Computed properties of Y2MnPt3Si4 (P-4m2)

The starting structure is a calculated one from the Alexandria database (agm004514230).

How was it computed?
We optimised the atoms and lattice with plane-wave r2SCAN in our DFT code, keeping the symmetry. We then ran LDA+SOC (VASP) on the result. For comparison we relaxed it with the hybrid HSE06 (our DFT code) and PBEsol (our DFT code).

Computing times, on virtual CPUs of a shared AMD EPYC server
Method | k-points | One run
r2SCAN (our DFT code) | 8×8×3 | 57 s on 1 CPU
r2SCAN (VASP) | 8×8×3 | not given
PBEsol (our DFT code) | 8×8×3 | 37 s on 1 CPU
LDA+SOC (VASP) | 8×8×3 | not given
r2SCAN+rVV10 (our DFT code) | 8×8×3 | 2.9 min on 1 CPU
HSE12s (our DFT code) | 8×8×3 | 60 s on 6 CPUs
HSE06 (our DFT code) | 8×8×3 | 82 s on 4 CPUs
PBEsol+DMFT (w2dynamics) | 8×8×4 | not given
One run is the wall time to compute the 10-atom cell from scratch, at fixed geometry with those k-points, plus any analysis of its bands, orbitals and charges, which differs between methods. DMFT's k-points and times are for primitive cells, which can have fewer atoms, and one run covers its bands and all the iterations of its loop.

The properties listed below are for a state with no moment on Mn. Bulk Y2MnPt3Si4 was computed without spin, since parallel spins gain little or nothing in it. At its relaxed geometry under PBEsol, an antiparallel start keeps its moments and ends about 10 meV per magnetic atom lower, which may be the k-mesh's error, so whether it is magnetic is left open. The formation energy's elemental references include antiferromagnetic fcc Mn. HSE06 tends to make a metal's bands too wide and its moments too large, so a GGA is often nearer to measurement. The density of states is a broadened average over interpolated bands, and can be 20% or more from the value at the Fermi level itself.

What does the calculation predict?
Property | r2SCAN | HSE06 | PBEsol | LDA+SOC
Formation energy (eV/atom) | −1.007 | −0.925 | −1.034 | n/a
Volume per atom (Å³) | 16.66 | 16.55 | 16.40 | n/a
Bulk modulus (GPa) | 167 | 166 | 169 | n/a
Density of states at E_F (states/eV per atom) | 0.43 | 0.31 | 0.49 | 0.51
Shear modulus (GPa) | 70 | 70 | 67 | n/a
Debye temperature from elasticity (K) | 358 | 358 | 351 | n/a
Highest phonon at Γ (cm⁻¹) | n/a | 400 | 402 | n/a

It has no band gap in r2SCAN. It has none in HSE12s or HSE06 either. The machine-learned potential SevenNet-0 disagrees on the shear modulus, giving 28 GPa. Dynamical mean-field theory (PBEsol+DMFT in w2dynamics; U = 6 eV and J = 0.76 eV on Mn d) describes the paramagnet at 600 K. Such results depend on U and J. The paramagnet is a metal whose quasiparticles are damped, so its mass enhancement is rough. It has a mass enhancement of 1.7 and unscreened d moments of up to 1.2 μB.

What is known of its stability?
At 0 K, PBEsol finds no imaginary vibration at the zone centre.

Where are the atoms?
The crystal is tetragonal, P-4m2 (No. 115), with a = 4.105 Å, c = 9.884 Å. Its sites are Si 1c (1/2, 1/2, 1/2), 1d (0, 0, 1/2), 2g (1/2, 0, 0.124); Mn 1a (0, 0, 0); Y 2g (0, 1/2, 0.247); Pt 1b (1/2, 1/2, 0), 2g (1/2, 0, 0.371).